Computed properties of Mo4S5Se2Te (P3m1)

The starting structure is that of MoS2 (P6_3/mmc), with 1/8 of the S replaced by Te and 1/4 of the S replaced by Se in one ordered arrangement.

How was it computed?
VASP relaxed the cell in r2SCAN+D3(BJ), with PBE PAW potentials (S, Se, Mo_sv, Te), a 500 eV cutoff, Gaussian smearing of 0.1 eV.

Computing times, on virtual CPUs of a shared Intel Xeon server
Method | k-points | One run
r2SCAN+D3(BJ) (VASP) | 12×12×2 | not given
r2SCAN+D3(BJ) (GPAW) | 12×12×2 | 5.8 min on 8 CPUs
r2SCAN+rVV10 (VASP) | 12×12×2 | not given
TASK (VASP) | 12×12×2 | not given
HSEsol (VASP) | 7×7×1 | not given
HSE06+D3(BJ) (VASP) | 7×7×1 | not given
PBEsol+DMFT (w2dynamics) | 12×12×2 | not given
One run is the wall time to compute the 12-atom cell from scratch, at fixed geometry with those k-points, plus any analysis of its bands, orbitals and charges, which differs between methods. DMFT's k-points and times are for primitive cells, which can have fewer atoms, and one run covers its bands and all the iterations of its loop.

The formation energy's elemental references include the S8 molecule.

Where are the atoms?
data_Mo4S5Se2Te
_symmetry_space_group_name_H-M 'P3m1'
_symmetry_Int_Tables_number 156
_cell_length_a 3.245
_cell_length_b 3.245
_cell_length_c 25.44
_cell_angle_alpha 90
_cell_angle_beta 90
_cell_angle_gamma 120
loop_
_atom_site_label
_atom_site_fract_x
_atom_site_fract_y
_atom_site_fract_z
S1 0.3333 0.6667 0.3046
S2 0 0 0.1857
S3 0 0 0.0655
S4 0 0 0.6885
S5 0 0 0.5682
Se1 0.3333 0.6667 0.8109
Se2 0.3333 0.6667 0.9428
Mo1 0.3333 0.6667 0.1256
Mo2 0 0 0.3635
Mo3 0.3333 0.6667 0.6283
Mo4 0 0 0.8768
Te1 0.3333 0.6667 0.4396

What does the calculation predict?
Formation energy (eV/atom): r2SCAN+D3(BJ) gives −0.851
Volume per atom (Å³): r2SCAN+D3(BJ) gives 19.33

It has no band gap in r2SCAN+D3(BJ). The tight-binding model GFN1-xTB disagrees on the band gap, giving 0.32 eV. Dynamical mean-field theory (PBEsol+DMFT in w2dynamics; U = 3.2 eV and J = 0.53 eV on Mo d; a static U of 3 eV on S p and 3 eV on Se p and 2 eV on Te p) describes the paramagnet at 600 K. Such results depend on U and J, and some true Mott insulators stay metals. The paramagnet is a semimetal, or has a gap too narrow to survive at this temperature. It has no large unscreened d moment.